Relaxed structures: HfRh6Ga

One point defect at a time was put into HfRh6Ga: Rh vacancy (site 1 of 2); Rh-on-Hf antisite; O interstitial. The perfect cell has 32 atoms. Its lattice was held, and the atoms relaxed.

HfRh6Ga (P4/mmm), relaxed in r2SCAN+D3(BJ)-ATM:
{"group": "P4/mmm", "cell": {"a": 5.473, "c": 3.831}, "sites": [["Ga", "1c", 0.5, 0.5, 0], ["Hf", "1a", 0, 0, 0], ["Rh", "2f", 0, 0.5, 0], ["Rh", "4k", 0.2572, 0.2572, 0.5]]}

A neutral Rh vacancy (site 1 of 2) in HfRh6Ga (P4/mmm), 32-atom cell, relaxed in r2SCAN:
{"group": "Fmmm", "cell": {"a": 10.97, "b": 10.97, "c": 15.353}, "sites": [["Ga", "8c", 0, 0.25, 0.25], ["Ga", "8h", 0, 0.2492, 0.5], ["Hf", "8d", 0.25, 0, 0.25], ["Hf", "8g", 0.2457, 0, 0], ["Rh", "4b", 0, 0, 0.5], ["Rh", "8e", 0.25, 0.25, 0], ["Rh", "8f", 0.25, 0.25, 0.25], ["Rh", "8i", 0, 0, 0.249], ["Rh", "32p", 0.1197, 0.1281, 0.1244], ["Rh", "32p", 0.1217, 0.1277, 0.3747]]}

A neutral Rh vacancy (site 1 of 2) in HfRh6Ga (P4/mmm), 32-atom cell, relaxed in PBEsol:
{"group": "Fmmm", "cell": {"a": 10.92, "b": 10.92, "c": 15.262}, "sites": [["Ga", "8c", 0, 0.25, 0.25], ["Ga", "8h", 0, 0.2492, 0], ["Hf", "8d", 0.25, 0, 0.25], ["Hf", "8g", 0.2449, 0, 0], ["Rh", "4b", 0, 0, 0.5], ["Rh", "8e", 0.25, 0.25, 0], ["Rh", "8f", 0.25, 0.25, 0.25], ["Rh", "8i", 0, 0, 0.2493], ["Rh", "32p", 0.1199, 0.1281, 0.1247], ["Rh", "32p", 0.1218, 0.1277, 0.375]]}

A neutral Rh vacancy (site 1 of 2) in HfRh6Ga (P4/mmm), 32-atom cell, relaxed in r2SCAN+D3(BJ)-ATM:
{"group": "Fmmm", "cell": {"a": 10.945, "b": 10.945, "c": 15.322}, "sites": [["Ga", "8c", 0, 0.25, 0.25], ["Ga", "8h", 0, 0.2494, 0.5], ["Hf", "8d", 0.25, 0, 0.25], ["Hf", "8g", 0.2455, 0, 0], ["Rh", "4b", 0, 0, 0.5], ["Rh", "8e", 0.25, 0.25, 0], ["Rh", "8f", 0.25, 0.25, 0.25], ["Rh", "8i", 0, 0, 0.249], ["Rh", "32p", 0.1197, 0.1281, 0.1243], ["Rh", "32p", 0.1217, 0.1277, 0.3748]]}

A neutral Rh-on-Hf antisite in HfRh6Ga (P4/mmm), 32-atom cell, relaxed in r2SCAN:
{"group": "I4/mmm", "cell": {"a": 7.757, "c": 15.353}, "sites": [["Ga", "4c", 0, 0.5, 0], ["Ga", "4d", 0, 0.5, 0.25], ["Hf", "2b", 0, 0, 0.5], ["Hf", "4e", 0, 0, 0.2536], ["Rh", "2a", 0, 0, 0], ["Rh", "8f", 0.25, 0.25, 0.25], ["Rh", "8h", 0.2458, 0.2458, 0], ["Rh", "16n", 0, 0.2499, 0.1226], ["Rh", "16n", 0, 0.2577, 0.3759]]}

A neutral Rh-on-Hf antisite in HfRh6Ga (P4/mmm), 32-atom cell, relaxed in PBEsol:
{"group": "I4/mmm", "cell": {"a": 7.722, "c": 15.262}, "sites": [["Ga", "4c", 0, 0.5, 0], ["Ga", "4d", 0, 0.5, 0.25], ["Hf", "2b", 0, 0, 0.5], ["Hf", "4e", 0, 0, 0.2534], ["Rh", "2a", 0, 0, 0], ["Rh", "8f", 0.25, 0.25, 0.25], ["Rh", "8h", 0.2457, 0.2457, 0], ["Rh", "16n", 0, 0.2496, 0.1225], ["Rh", "16n", 0, 0.2577, 0.3759]]}

A neutral Rh-on-Hf antisite in HfRh6Ga (P4/mmm), 32-atom cell, relaxed in r2SCAN+D3(BJ)-ATM:
{"group": "I4/mmm", "cell": {"a": 7.739, "c": 15.322}, "sites": [["Ga", "4c", 0, 0.5, 0], ["Ga", "4d", 0, 0.5, 0.25], ["Hf", "2b", 0, 0, 0.5], ["Hf", "4e", 0, 0, 0.2536], ["Rh", "2a", 0, 0, 0], ["Rh", "8f", 0.25, 0.25, 0.25], ["Rh", "8h", 0.2459, 0.2459, 0], ["Rh", "16n", 0, 0.2499, 0.1226], ["Rh", "16n", 0, 0.2577, 0.3759]]}

A neutral O interstitial in HfRh6Ga (P4/mmm), 32-atom cell, relaxed in r2SCAN:
{"group": "I4/mmm", "cell": {"a": 7.757, "c": 15.353}, "sites": [["Ga", "8g", 0, 0.5, 0.1266], ["Hf", "4e", 0, 0, 0.1262], ["Hf", "4e", 0, 0, 0.3641], ["O", "2b", 0, 0, 0.5], ["Rh", "8i", 0, 0.2533, 0], ["Rh", "8j", 0, 0.2728, 0.5], ["Rh", "16m", 0.2484, 0.2484, 0.1256], ["Rh", "16n", 0, 0.2585, 0.2504]]}

A neutral O interstitial in HfRh6Ga (P4/mmm), 32-atom cell, relaxed in PBEsol:
{"group": "I4/mmm", "cell": {"a": 7.722, "c": 15.262}, "sites": [["Ga", "8g", 0, 0.5, 0.1265], ["Hf", "4e", 0, 0, 0.126], ["Hf", "4e", 0, 0, 0.3642], ["O", "2b", 0, 0, 0.5], ["Rh", "8i", 0, 0.2538, 0], ["Rh", "8j", 0, 0.2715, 0.5], ["Rh", "16m", 0.2486, 0.2486, 0.1256], ["Rh", "16n", 0, 0.2584, 0.2503]]}

A neutral O interstitial in HfRh6Ga (P4/mmm), 32-atom cell, relaxed in r2SCAN+D3(BJ)-ATM:
{"group": "I4/mmm", "cell": {"a": 7.739, "c": 15.322}, "sites": [["Ga", "8g", 0, 0.5, 0.1266], ["Hf", "4e", 0, 0, 0.1262], ["Hf", "4e", 0, 0, 0.3641], ["O", "2b", 0, 0, 0.5], ["Rh", "8i", 0, 0.2533, 0], ["Rh", "8j", 0, 0.2727, 0.5], ["Rh", "16m", 0.2485, 0.2485, 0.1256], ["Rh", "16n", 0, 0.2585, 0.2504]]}
